Relaxed structures: PtAl

In PtAl, one Pt atom in 32 was replaced by Co, Ni or Au. All runs used one cell of 64 atoms, in which the atoms and the lattice relaxed.

PtAl (P213), relaxed in N12 (VASP):
{"group": "P2_13", "cell": {"a": 4.864}, "sites": [["Al", "4a", 0.0942, 0.5942, 0.9058], ["Pt", "4a", 0.0984, 0.0984, 0.0984]]}

Co substituting for Pt in PtAl (P213), 1 in 32, relaxed in r2SCAN (our DFT code):
{"group": "R3", "cell": {"a": 13.779, "c": 16.867}, "sites": [["Al", "3a", 0, 0, 0.3002], ["Al", "3a", 0, 0, 0.797], ["Al", "9b", 0.0008, 0.5006, 0.2969], ["Al", "9b", 0.0499, 0.1941, 0.4016], ["Al", "9b", 0.0513, 0.6969, 0.9013], ["Al", "9b", 0.0522, 0.1981, 0.9011], ["Al", "9b", 0.0529, 0.6989, 0.4006], ["Al", "9b", 0.132, 0.0207, 0.5639], ["Al", "9b", 0.1354, 0.0209, 0.0681], ["Al", "9b", 0.146, 0.4482, 0.4006], ["Al", "9b", 0.1463, 0.4475, 0.9016], ["Al", "9b", 0.1662, 0.3335, 0.131], ["Co", "3a", 0, 0, 0.4485], ["Pt", "3a", 0, 0, 0.9528], ["Pt", "9b", 0.0001, 0.5007, 0.4525], ["Pt", "9b", 0.0191, 0.885, 0.6819], ["Pt", "9b", 0.0192, 0.3846, 0.1827], ["Pt", "9b", 0.0201, 0.3847, 0.6828], ["Pt", "9b", 0.0203, 0.8854, 0.1836], ["Pt", "9b", 0.0321, 0.8166, 0.5147], ["Pt", "9b", 0.0323, 0.813, 0.0162], ["Pt", "9b", 0.1663, 0.3338, 0.2857], ["Pt", "9b", 0.1861, 0.7186, 0.5159], ["Pt", "9b", 0.1876, 0.7178, 0.018]]}

Co substituting for Pt in PtAl (P213), 1 in 32, relaxed in PBEsol (our DFT code):
{"group": "R3", "cell": {"a": 13.751, "c": 16.831}, "sites": [["Al", "3a", 0, 0, 0.3005], ["Al", "3a", 0, 0, 0.797], ["Al", "9b", 0.0001, 0.4996, 0.7976], ["Al", "9b", 0.0008, 0.5005, 0.2969], ["Al", "9b", 0.0497, 0.1937, 0.4016], ["Al", "9b", 0.0514, 0.697, 0.9012], ["Al", "9b", 0.0521, 0.1981, 0.9011], ["Al", "9b", 0.0529, 0.6988, 0.4007], ["Al", "9b", 0.1319, 0.0207, 0.5638], ["Al", "9b", 0.1354, 0.0208, 0.0681], ["Al", "9b", 0.1461, 0.4482, 0.4006], ["Al", "9b", 0.1464, 0.4476, 0.9016], ["Co", "3a", 0, 0, 0.4488], ["Pt", "3a", 0, 0, 0.9524], ["Pt", "9b", 0.0001, 0.5006, 0.4521], ["Pt", "9b", 0.0187, 0.8848, 0.6819], ["Pt", "9b", 0.0189, 0.3845, 0.1827], ["Pt", "9b", 0.0194, 0.3844, 0.683], ["Pt", "9b", 0.0198, 0.8852, 0.1837], ["Pt", "9b", 0.0323, 0.8165, 0.5148], ["Pt", "9b", 0.0324, 0.8136, 0.0163], ["Pt", "9b", 0.1662, 0.3338, 0.2853], ["Pt", "9b", 0.1857, 0.7183, 0.5161], ["Pt", "9b", 0.1867, 0.7175, 0.0179]]}

Co substituting for Pt in PtAl (P213), 1 in 32, relaxed in N12 (VASP):
{"group": "R3", "cell": {"a": 13.736, "c": 16.823}, "sites": [["Al", "3a", 0, 0, 0.3014], ["Al", "3a", 0, 0, 0.7972], ["Al", "9b", 0.0009, 0.5004, 0.2969], ["Al", "9b", 0.0498, 0.1932, 0.4009], ["Al", "9b", 0.0512, 0.6969, 0.9012], ["Al", "9b", 0.0522, 0.1982, 0.9011], ["Al", "9b", 0.0528, 0.6992, 0.4007], ["Al", "9b", 0.133, 0.021, 0.5646], ["Al", "9b", 0.1354, 0.0208, 0.068], ["Al", "9b", 0.146, 0.4479, 0.4005], ["Al", "9b", 0.1464, 0.4478, 0.9014], ["Al", "9b", 0.1664, 0.3335, 0.1308], ["Co", "3a", 0, 0, 0.4498], ["Pt", "3a", 0, 0, 0.951], ["Pt", "9b", 0, 0.5007, 0.4507], ["Pt", "9b", 0.0169, 0.3832, 0.183], ["Pt", "9b", 0.0169, 0.8838, 0.6828], ["Pt", "9b", 0.0176, 0.3835, 0.6833], ["Pt", "9b", 0.0179, 0.8843, 0.184], ["Pt", "9b", 0.0334, 0.8152, 0.0167], ["Pt", "9b", 0.0336, 0.8198, 0.5152], ["Pt", "9b", 0.1665, 0.3336, 0.2838], ["Pt", "9b", 0.1835, 0.7175, 0.5166], ["Pt", "9b", 0.1857, 0.7168, 0.0182]]}

Co substituting for Pt in PtAl (P213), 1 in 32, relaxed in r2SCAN+SOC (our DFT code):
{"group": "R3", "cell": {"a": 13.766, "c": 16.854}, "sites": [["Al", "3a", 0, 0, 0.3003], ["Al", "3a", 0, 0, 0.7971], ["Al", "9b", 0.0008, 0.5006, 0.2969], ["Al", "9b", 0.0498, 0.1941, 0.4016], ["Al", "9b", 0.0512, 0.6969, 0.9013], ["Al", "9b", 0.0521, 0.1981, 0.9011], ["Al", "9b", 0.0528, 0.699, 0.4006], ["Al", "9b", 0.132, 0.0207, 0.5639], ["Al", "9b", 0.1354, 0.0208, 0.0681], ["Al", "9b", 0.1461, 0.4482, 0.4006], ["Al", "9b", 0.1465, 0.4476, 0.9016], ["Al", "9b", 0.1662, 0.3335, 0.131], ["Co", "3a", 0, 0, 0.4485], ["Pt", "3a", 0, 0, 0.9527], ["Pt", "9b", 0.0001, 0.5007, 0.4523], ["Pt", "9b", 0.0189, 0.8849, 0.6819], ["Pt", "9b", 0.019, 0.3845, 0.1827], ["Pt", "9b", 0.0199, 0.3846, 0.6828], ["Pt", "9b", 0.0201, 0.8853, 0.1836], ["Pt", "9b", 0.0323, 0.8167, 0.5147], ["Pt", "9b", 0.0324, 0.8132, 0.0163], ["Pt", "9b", 0.1663, 0.3338, 0.2856], ["Pt", "9b", 0.1859, 0.7185, 0.516], ["Pt", "9b", 0.1874, 0.7177, 0.0179]]}

Co substituting for Pt in PtAl (P213), 1 in 32, relaxed in HSE06 (our DFT code):
{"group": "R3", "cell": {"a": 13.757, "c": 16.846}, "sites": [["Al", "3a", 0, 0, 0.3003], ["Al", "3a", 0, 0, 0.7968], ["Al", "9b", 0, 0.4994, 0.7975], ["Al", "9b", 0.0007, 0.5005, 0.2967], ["Al", "9b", 0.0498, 0.1937, 0.4016], ["Al", "9b", 0.0514, 0.6968, 0.9013], ["Al", "9b", 0.0523, 0.198, 0.9011], ["Al", "9b", 0.0529, 0.699, 0.4007], ["Al", "9b", 0.133, 0.0211, 0.5644], ["Al", "9b", 0.1356, 0.0212, 0.0681], ["Al", "9b", 0.1457, 0.448, 0.4006], ["Al", "9b", 0.1462, 0.4475, 0.9016], ["Co", "3a", 0, 0, 0.4471], ["Pt", "3a", 0, 0, 0.9517], ["Pt", "9b", 0.0001, 0.5008, 0.4513], ["Pt", "9b", 0.0176, 0.8841, 0.6823], ["Pt", "9b", 0.0176, 0.3836, 0.183], ["Pt", "9b", 0.0187, 0.3839, 0.6831], ["Pt", "9b", 0.0189, 0.8847, 0.1839], ["Pt", "9b", 0.0329, 0.8186, 0.5151], ["Pt", "9b", 0.0332, 0.8145, 0.0165], ["Pt", "9b", 0.1664, 0.3335, 0.2846], ["Pt", "9b", 0.1845, 0.7178, 0.5162], ["Pt", "9b", 0.1865, 0.7174, 0.0184]]}

Ni substituting for Pt in PtAl (P213), 1 in 32, relaxed in r2SCAN (our DFT code):
{"group": "R3", "cell": {"a": 13.778, "c": 16.874}, "sites": [["Al", "3a", 0, 0, 0.2998], ["Al", "3a", 0, 0, 0.797], ["Al", "9b", 0.0006, 0.5005, 0.2968], ["Al", "9b", 0.0503, 0.1952, 0.401], ["Al", "9b", 0.0514, 0.6972, 0.9012], ["Al", "9b", 0.052, 0.1981, 0.901], ["Al", "9b", 0.0522, 0.6987, 0.4009], ["Al", "9b", 0.1335, 0.0208, 0.5658], ["Al", "9b", 0.1352, 0.0207, 0.0679], ["Al", "9b", 0.146, 0.448, 0.4007], ["Al", "9b", 0.1463, 0.4479, 0.9013], ["Al", "9b", 0.1665, 0.3335, 0.1307], ["Ni", "3a", 0, 0, 0.4505], ["Pt", "3a", 0, 0, 0.9525], ["Pt", "9b", 0, 0.5005, 0.4524], ["Pt", "9b", 0.0196, 0.885, 0.6822], ["Pt", "9b", 0.0197, 0.3847, 0.1824], ["Pt", "9b", 0.0199, 0.8851, 0.1833], ["Pt", "9b", 0.02, 0.3848, 0.6826], ["Pt", "9b", 0.0317, 0.8173, 0.5148], ["Pt", "9b", 0.0322, 0.813, 0.016], ["Pt", "9b", 0.1666, 0.3335, 0.2857], ["Pt", "9b", 0.186, 0.7185, 0.5158], ["Pt", "9b", 0.1881, 0.7175, 0.0176]]}

Ni substituting for Pt in PtAl (P213), 1 in 32, relaxed in PBEsol (our DFT code):
{"group": "R3", "cell": {"a": 13.751, "c": 16.839}, "sites": [["Al", "3a", 0, 0, 0.3], ["Al", "3a", 0, 0, 0.797], ["Al", "9b", 0, 0.4998, 0.7973], ["Al", "9b", 0.0006, 0.5004, 0.2968], ["Al", "9b", 0.0503, 0.195, 0.401], ["Al", "9b", 0.0514, 0.6972, 0.9012], ["Al", "9b", 0.052, 0.1981, 0.901], ["Al", "9b", 0.0522, 0.6987, 0.4009], ["Al", "9b", 0.1336, 0.0208, 0.5657], ["Al", "9b", 0.1352, 0.0206, 0.0679], ["Al", "9b", 0.146, 0.448, 0.4007], ["Al", "9b", 0.1463, 0.4479, 0.9013], ["Ni", "3a", 0, 0, 0.4505], ["Pt", "3a", 0, 0, 0.9521], ["Pt", "9b", 0, 0.5004, 0.452], ["Pt", "9b", 0.0192, 0.8847, 0.6823], ["Pt", "9b", 0.0193, 0.3845, 0.1825], ["Pt", "9b", 0.0193, 0.8849, 0.1835], ["Pt", "9b", 0.0194, 0.3846, 0.6827], ["Pt", "9b", 0.0319, 0.8175, 0.515], ["Pt", "9b", 0.0324, 0.8136, 0.0161], ["Pt", "9b", 0.1666, 0.3335, 0.2853], ["Pt", "9b", 0.1856, 0.7183, 0.5159], ["Pt", "9b", 0.1874, 0.7173, 0.0176]]}

Ni substituting for Pt in PtAl (P213), 1 in 32, relaxed in N12 (VASP):
{"group": "R3", "cell": {"a": 13.735, "c": 16.831}, "sites": [["Al", "3a", 0, 0, 0.3007], ["Al", "3a", 0, 0, 0.7972], ["Al", "9b", 0.0006, 0.5004, 0.2968], ["Al", "9b", 0.0504, 0.1946, 0.4004], ["Al", "9b", 0.0514, 0.6972, 0.9012], ["Al", "9b", 0.052, 0.1981, 0.901], ["Al", "9b", 0.0522, 0.699, 0.4009], ["Al", "9b", 0.1344, 0.0209, 0.5664], ["Al", "9b", 0.1351, 0.0206, 0.0678], ["Al", "9b", 0.146, 0.4477, 0.4007], ["Al", "9b", 0.1464, 0.4481, 0.9012], ["Al", "9b", 0.1666, 0.3337, 0.1305], ["Ni", "3a", 0, 0, 0.4512], ["Pt", "3a", 0, 0, 0.9507], ["Pt", "9b", 0.0172, 0.3834, 0.1828], ["Pt", "9b", 0.0173, 0.8839, 0.1838], ["Pt", "9b", 0.0175, 0.8838, 0.6831], ["Pt", "9b", 0.0175, 0.3836, 0.683], ["Pt", "9b", 0.0332, 0.8206, 0.5153], ["Pt", "9b", 0.0334, 0.8152, 0.0166], ["Pt", "9b", 0.1662, 0.8329, 0.7839], ["Pt", "9b", 0.1665, 0.8331, 0.2837], ["Pt", "9b", 0.1833, 0.7174, 0.5164], ["Pt", "9b", 0.1864, 0.7165, 0.0179]]}

Ni substituting for Pt in PtAl (P213), 1 in 32, relaxed in r2SCAN+SOC (our DFT code):
{"group": "R3", "cell": {"a": 13.767, "c": 16.86}, "sites": [["Al", "3a", 0, 0, 0.2999], ["Al", "3a", 0, 0, 0.7971], ["Al", "9b", 0.0006, 0.5005, 0.2968], ["Al", "9b", 0.0502, 0.1952, 0.4009], ["Al", "9b", 0.0513, 0.6972, 0.9012], ["Al", "9b", 0.052, 0.1981, 0.901], ["Al", "9b", 0.0522, 0.6987, 0.4009], ["Al", "9b", 0.1335, 0.0207, 0.5658], ["Al", "9b", 0.1351, 0.0206, 0.0679], ["Al", "9b", 0.1461, 0.448, 0.4007], ["Al", "9b", 0.1464, 0.448, 0.9013], ["Al", "9b", 0.1665, 0.3335, 0.1307], ["Ni", "3a", 0, 0, 0.4506], ["Pt", "3a", 0, 0, 0.9524], ["Pt", "9b", 0, 0.5005, 0.4523], ["Pt", "9b", 0.0195, 0.8849, 0.6822], ["Pt", "9b", 0.0195, 0.3846, 0.1825], ["Pt", "9b", 0.0197, 0.885, 0.1833], ["Pt", "9b", 0.0198, 0.3848, 0.6826], ["Pt", "9b", 0.0318, 0.8175, 0.5148], ["Pt", "9b", 0.0323, 0.8132, 0.016], ["Pt", "9b", 0.1666, 0.3335, 0.2855], ["Pt", "9b", 0.1858, 0.7185, 0.5158], ["Pt", "9b", 0.1879, 0.7173, 0.0176]]}

Ni substituting for Pt in PtAl (P213), 1 in 32, relaxed in HSE06 (our DFT code):
{"group": "R3", "cell": {"a": 13.759, "c": 16.852}, "sites": [["Al", "3a", 0, 0, 0.2032], ["Al", "3a", 0, 0, 0.6999], ["Al", "9b", 0.0001, 0.4999, 0.2029], ["Al", "9b", 0.0203, 0.6348, 0.9323], ["Al", "9b", 0.0208, 0.1353, 0.932], ["Al", "9b", 0.0211, 0.6361, 0.4321], ["Al", "9b", 0.0211, 0.1341, 0.4339], ["Al", "9b", 0.0314, 0.2187, 0.7653], ["Al", "9b", 0.0314, 0.219, 0.266], ["Al", "9b", 0.1668, 0.833, 0.0367], ["Al", "9b", 0.1874, 0.4686, 0.7656], ["Al", "9b", 0.1891, 0.4723, 0.2657], ["Ni", "3a", 0, 0, 0.5499], ["Pt", "3a", 0, 0, 0.0487], ["Pt", "9b", 0.0001, 0.5, 0.0488], ["Pt", "9b", 0.0501, 0.8531, 0.6489], ["Pt", "9b", 0.0507, 0.3516, 0.1506], ["Pt", "9b", 0.0507, 0.3516, 0.6504], ["Pt", "9b", 0.0511, 0.8511, 0.1505], ["Pt", "9b", 0.1339, 0.1157, 0.8163], ["Pt", "9b", 0.134, 0.1158, 0.3174], ["Pt", "9b", 0.148, 0.6996, 0.6503], ["Pt", "9b", 0.1521, 0.6992, 0.1514], ["Pt", "9b", 0.1663, 0.833, 0.8821]]}

Au substituting for Pt in PtAl (P213), 1 in 32, relaxed in r2SCAN (our DFT code):
{"group": "R3", "cell": {"a": 13.807, "c": 16.928}, "sites": [["Al", "3a", 0, 0, 0.2952], ["Al", "3a", 0, 0, 0.7971], ["Al", "9b", 0.051, 0.6979, 0.4013], ["Al", "9b", 0.0519, 0.1979, 0.9007], ["Al", "9b", 0.052, 0.6982, 0.9009], ["Al", "9b", 0.0535, 0.2018, 0.3995], ["Al", "9b", 0.1351, 0.0206, 0.0674], ["Al", "9b", 0.1387, 0.0208, 0.5712], ["Al", "9b", 0.1461, 0.4481, 0.4014], ["Al", "9b", 0.1461, 0.4483, 0.9006], ["Al", "9b", 0.1666, 0.8326, 0.6303], ["Al", "9b", 0.1668, 0.3337, 0.13], ["Au", "3a", 0, 0, 0.4544], ["Pt", "3a", 0, 0, 0.9523], ["Pt", "9b", 0.0004, 0.5011, 0.9523], ["Pt", "9b", 0.0199, 0.8846, 0.1819], ["Pt", "9b", 0.0201, 0.3849, 0.1822], ["Pt", "9b", 0.0206, 0.8847, 0.6831], ["Pt", "9b", 0.0208, 0.3853, 0.682], ["Pt", "9b", 0.0317, 0.8151, 0.5159], ["Pt", "9b", 0.032, 0.8133, 0.0155], ["Pt", "9b", 0.1667, 0.8332, 0.7859], ["Pt", "9b", 0.1865, 0.7183, 0.5157], ["Pt", "9b", 0.1881, 0.7185, 0.0159]]}

Au substituting for Pt in PtAl (P213), 1 in 32, relaxed in PBEsol (our DFT code):
{"group": "R3", "cell": {"a": 13.779, "c": 16.891}, "sites": [["Al", "3a", 0, 0, 0.2953], ["Al", "3a", 0, 0, 0.7971], ["Al", "9b", 0.051, 0.6979, 0.4013], ["Al", "9b", 0.0519, 0.1979, 0.9007], ["Al", "9b", 0.052, 0.6983, 0.9009], ["Al", "9b", 0.0534, 0.2017, 0.3996], ["Al", "9b", 0.1351, 0.0206, 0.0674], ["Al", "9b", 0.1385, 0.0207, 0.571], ["Al", "9b", 0.1461, 0.4481, 0.4014], ["Al", "9b", 0.1461, 0.4483, 0.9006], ["Al", "9b", 0.1666, 0.8325, 0.6304], ["Al", "9b", 0.1667, 0.3337, 0.1301], ["Au", "3a", 0, 0, 0.4539], ["Pt", "3a", 0, 0, 0.952], ["Pt", "9b", 0.0005, 0.5011, 0.952], ["Pt", "9b", 0.0195, 0.8844, 0.1821], ["Pt", "9b", 0.0196, 0.3847, 0.1824], ["Pt", "9b", 0.0201, 0.8845, 0.6832], ["Pt", "9b", 0.0203, 0.3851, 0.6821], ["Pt", "9b", 0.0319, 0.8154, 0.516], ["Pt", "9b", 0.0322, 0.8138, 0.0156], ["Pt", "9b", 0.1667, 0.8332, 0.7855], ["Pt", "9b", 0.1861, 0.7181, 0.5158], ["Pt", "9b", 0.1876, 0.7183, 0.016]]}

Au substituting for Pt in PtAl (P213), 1 in 32, relaxed in N12 (VASP):
{"group": "R3", "cell": {"a": 13.764, "c": 16.879}, "sites": [["Al", "3a", 0, 0, 0.2948], ["Al", "3a", 0, 0, 0.7973], ["Al", "9b", 0.0509, 0.6979, 0.4012], ["Al", "9b", 0.0519, 0.198, 0.9008], ["Al", "9b", 0.0519, 0.6983, 0.9009], ["Al", "9b", 0.0536, 0.202, 0.3994], ["Al", "9b", 0.135, 0.0205, 0.0673], ["Al", "9b", 0.1385, 0.0206, 0.5713], ["Al", "9b", 0.1462, 0.4485, 0.9005], ["Al", "9b", 0.1463, 0.4482, 0.4015], ["Al", "9b", 0.1666, 0.8324, 0.6304], ["Al", "9b", 0.1668, 0.3341, 0.1301], ["Au", "3a", 0, 0, 0.4527], ["Pt", "3a", 0, 0, 0.9507], ["Pt", "9b", 0.0003, 0.5012, 0.9508], ["Pt", "9b", 0.0177, 0.3837, 0.1828], ["Pt", "9b", 0.0177, 0.8834, 0.1823], ["Pt", "9b", 0.0187, 0.8838, 0.6837], ["Pt", "9b", 0.0187, 0.3842, 0.6825], ["Pt", "9b", 0.033, 0.8176, 0.5164], ["Pt", "9b", 0.0331, 0.8153, 0.0161], ["Pt", "9b", 0.1667, 0.8331, 0.7843], ["Pt", "9b", 0.1841, 0.7172, 0.5162], ["Pt", "9b", 0.1864, 0.7175, 0.0163]]}

Au substituting for Pt in PtAl (P213), 1 in 32, relaxed in r2SCAN+SOC (our DFT code):
{"group": "R3", "cell": {"a": 13.795, "c": 16.912}, "sites": [["Al", "3a", 0, 0, 0.2954], ["Al", "3a", 0, 0, 0.7972], ["Al", "9b", 0.051, 0.6979, 0.4012], ["Al", "9b", 0.0518, 0.1979, 0.9007], ["Al", "9b", 0.0519, 0.6983, 0.9009], ["Al", "9b", 0.0534, 0.2017, 0.3995], ["Al", "9b", 0.1351, 0.0205, 0.0674], ["Al", "9b", 0.1386, 0.0207, 0.5711], ["Al", "9b", 0.1461, 0.4481, 0.4014], ["Al", "9b", 0.1462, 0.4483, 0.9006], ["Al", "9b", 0.1667, 0.8326, 0.6304], ["Al", "9b", 0.1667, 0.3337, 0.1301], ["Au", "3a", 0, 0, 0.4543], ["Pt", "3a", 0, 0, 0.9522], ["Pt", "9b", 0.0005, 0.5011, 0.9522], ["Pt", "9b", 0.0197, 0.8845, 0.182], ["Pt", "9b", 0.0198, 0.3848, 0.1823], ["Pt", "9b", 0.0204, 0.8846, 0.6831], ["Pt", "9b", 0.0206, 0.3852, 0.682], ["Pt", "9b", 0.0318, 0.8152, 0.516], ["Pt", "9b", 0.0321, 0.8135, 0.0156], ["Pt", "9b", 0.1667, 0.8332, 0.7857], ["Pt", "9b", 0.1863, 0.7182, 0.5157], ["Pt", "9b", 0.1879, 0.7184, 0.0159]]}

Au substituting for Pt in PtAl (P213), 1 in 32, relaxed in HSE06 (our DFT code):
{"group": "R3", "cell": {"a": 13.788, "c": 16.905}, "sites": [["Al", "3a", 0, 0, 0.2949], ["Al", "3a", 0, 0, 0.7971], ["Al", "9b", 0.0511, 0.6977, 0.4013], ["Al", "9b", 0.052, 0.1978, 0.9008], ["Al", "9b", 0.0521, 0.6982, 0.9009], ["Al", "9b", 0.0537, 0.2021, 0.3995], ["Al", "9b", 0.1352, 0.0207, 0.0674], ["Al", "9b", 0.1388, 0.0209, 0.5713], ["Al", "9b", 0.1459, 0.4481, 0.4015], ["Al", "9b", 0.146, 0.4482, 0.9007], ["Al", "9b", 0.1666, 0.8325, 0.6302], ["Al", "9b", 0.1667, 0.3338, 0.1299], ["Au", "3a", 0, 0, 0.4529], ["Pt", "3a", 0, 0, 0.9512], ["Pt", "9b", 0.0004, 0.5011, 0.9512], ["Pt", "9b", 0.0184, 0.8839, 0.1823], ["Pt", "9b", 0.0185, 0.3842, 0.1826], ["Pt", "9b", 0.0191, 0.884, 0.6834], ["Pt", "9b", 0.0194, 0.3846, 0.6823], ["Pt", "9b", 0.0325, 0.8167, 0.5162], ["Pt", "9b", 0.0327, 0.8147, 0.0159], ["Pt", "9b", 0.1667, 0.8332, 0.7848], ["Pt", "9b", 0.185, 0.7176, 0.516], ["Pt", "9b", 0.1867, 0.7178, 0.0162]]}
